Relaxed structures: ThPt2Si2

Films of ThPt2Si2 with (100) faces were cut to different thicknesses. Each has the bulk's composition, and bare surfaces. Indices refer to the conventional cell of the ordered crystal (P4/nmm). The in-plane lattice was held at the bulk's, and all atoms relaxed.

The (100) surface of ThPt2Si2 (P4/nmm), 4.3 Å film, relaxed in r2SCAN:
10
Lattice="9.8036 0 0 0 4.276 0 0 0 15.1255" pbc="T T F"
Si 8.61 0 6.318
Si 4.835 2.138 6.285
Pt 6.074 0 6.573
Pt 9.62 2.138 6.672
Th 2.572 0 6.821
Th 7.232 2.138 8.304
Pt 0.184 0 8.454
Pt 3.73 2.138 8.552
Si 4.968 0 8.84
Si 1.193 2.138 8.807

The (100) surface of ThPt2Si2 (P4/nmm), 4.3 Å film, relaxed in PBEsol:
10
Lattice="9.7385 0 0 0 4.2509 0 0 0 15.1255" pbc="T T F"
Si 8.583 0 6.292
Si 4.795 2.125 6.334
Pt 6.058 0 6.563
Pt 9.635 2.125 6.651
Th 2.49 0 6.848
Th 7.248 2.125 8.277
Pt 0.103 0 8.474
Pt 3.681 2.125 8.563
Si 4.943 0 8.791
Si 1.156 2.125 8.834

The (100) surface of ThPt2Si2 (P4/nmm), 6.4 Å film, relaxed in r2SCAN:
15
Lattice="9.8036 0 0 0 4.276 0 0 0 17.2509" pbc="T T F"
Si 4.847 2.138 6.353
Si 8.599 0 6.467
Th 2.473 0 6.551
Pt 6.084 0 6.629
Pt 9.76 2.138 6.661
Pt 0.041 0 8.625
Si 4.831 0 8.625
Si 1.311 2.138 8.625
Pt 3.687 2.138 8.625
Th 7.367 2.138 8.625
Pt 6.084 0 10.622
Pt 9.76 2.138 10.59
Th 2.473 0 10.7
Si 8.599 0 10.784
Si 4.847 2.138 10.898

The (100) surface of ThPt2Si2 (P4/nmm), 6.4 Å film, relaxed in PBEsol:
15
Lattice="9.7385 0 0 0 4.2509 0 0 0 17.2509" pbc="T T F"
Si 4.808 2.125 6.352
Si 8.528 0 6.47
Th 2.452 0 6.574
Pt 6.047 0 6.616
Pt 9.696 2.125 6.673
Pt 0.032 0 8.625
Si 4.816 0 8.625
Si 1.317 2.125 8.625
Pt 3.682 2.125 8.625
Th 7.316 2.125 8.625
Pt 6.047 0 10.635
Pt 9.696 2.125 10.578
Th 2.452 0 10.677
Si 8.528 0 10.781
Si 4.808 2.125 10.899

The (100) surface of ThPt2Si2 (P4/nmm), 8.5 Å film, relaxed in r2SCAN:
20
Lattice="9.8036 0 0 0 4.276 0 0 0 19.3764" pbc="T T F"
Si 4.838 2.138 6.358
Pt 6.079 0 6.544
Si 8.656 0 6.458
Th 2.479 0 6.62
Pt 0.005 2.138 6.706
Th 7.349 2.138 8.494
Si 4.877 0 8.599
Pt 0.025 0 8.676
Si 1.349 2.138 8.693
Pt 3.741 2.138 8.664
Pt 6.062 0 10.713
Si 8.455 0 10.684
Pt 9.779 2.138 10.7
Si 4.927 2.138 10.777
Th 2.455 0 10.882
Pt 9.799 0 12.67
Pt 3.724 2.138 12.832
Th 7.324 2.138 12.756
Si 1.148 2.138 12.919
Si 4.966 0 13.018

The (100) surface of ThPt2Si2 (P4/nmm), 8.5 Å film, relaxed in PBEsol:
20
Lattice="9.7385 0 0 0 4.2509 0 0 0 19.3764" pbc="T T F"
Si 4.804 2.125 6.364
Pt 6.054 0 6.547
Si 8.582 0 6.465
Th 2.462 0 6.648
Pt 9.734 2.125 6.724
Th 7.292 2.125 8.509
Si 4.851 0 8.602
Pt 0.029 0 8.68
Si 1.346 2.125 8.704
Pt 3.721 2.125 8.659
Pt 6.018 0 10.717
Si 8.392 0 10.672
Pt 9.709 2.125 10.696
Si 4.887 2.125 10.774
Th 2.447 0 10.867
Pt 0.004 0 12.652
Th 7.276 2.125 12.728
Pt 3.685 2.125 12.829
Si 1.156 2.125 12.912
Si 4.934 0 13.012
